Computed properties of Sr2HgGe (P4/mmm)

Sr2HgGe was modelled from Sr2HgGe (Fm-3m) by rearranging the Ge and Hg atoms into a pattern of space group P4/mmm.

How was it computed?
Structure relaxed by r2SCAN in the program VASP. Relaxed separately: PBEsol (GPAW) and the machine-learned potential PET-OMAD-S.

Computing times, on virtual CPUs of a shared Intel Xeon server
Method | k-points | One run
r2SCAN (VASP) | 3×3×3 | not given
PBEsol (GPAW) | 3×3×3 | 3.2 min on 2 CPUs
HSE06 (VASP) | 2×2×2 | not given
PET-OMAD-S | n/a | under 1 s on 1 CPU
One run is the wall time to compute the 16-atom cell from scratch, at fixed geometry with those k-points, plus any analysis of its bands, orbitals and charges, which differs between methods.

In a related crystal, the reflectance at 589 nm and refractive index at 589 nm still moved on a denser k-mesh. Optical values are for the mean permittivity over polarisations, from direct transitions, broadened by 0.1 eV or more, and lack excitons, local fields and phonons. They have a k-mesh of their own (4×4×4), which can leave them a few per cent off. Free electrons have Gaussian fillings of 0.2 eV here, and an assumed damping of 0.1 eV. In tests on known metals, the reflectance of orange or red light was typically 5 points off, but up to 30 in coloured ones such as copper and gold.

What does the calculation predict?
Property | Method and value
Formation energy (eV/atom) | r2SCAN gives −0.593, PBEsol gives −0.549, PET-OMAD-S gives −0.545
Volume per atom (Å³) | r2SCAN gives 29.57, PBEsol gives 28.63, PET-OMAD-S gives 28.60
Reflectance at 589 nm (%) | r2SCAN gives 52.2, PBEsol gives 54.0
Refractive index at 589 nm | r2SCAN gives 1.86, PBEsol gives 1.98

It has no band gap in r2SCAN.

What is known of its stability?
At 0 K, PET-OMAD-S finds no imaginary vibration at the zone centre. In r2SCAN another ordering, of space group Fm-3m, lies 60 meV/atom lower.

Where are the atoms?
The crystal is tetragonal (P4/mmm). Its primitive cell in fractional coordinates:
a, b, c = 7.824, 7.824, 7.729 Å; α, β, γ = 90°, 90°, 90°
Ge 0.5 0.5 0.5
Ge 0.5 0 0
Ge 0 0.5 0
Ge 0 0 0
Hg 0 0 0.5
Hg 0 0.5 0.5
Hg 0.5 0 0.5
Hg 0.5 0.5 0
Sr 0.7512 0.2488 0.2418
Sr 0.7512 0.7512 0.7582
Sr 0.2488 0.2488 0.7582
Sr 0.2488 0.7512 0.2418
Sr 0.2488 0.7512 0.7582
Sr 0.2488 0.2488 0.2418
Sr 0.7512 0.7512 0.2418
Sr 0.7512 0.2488 0.7582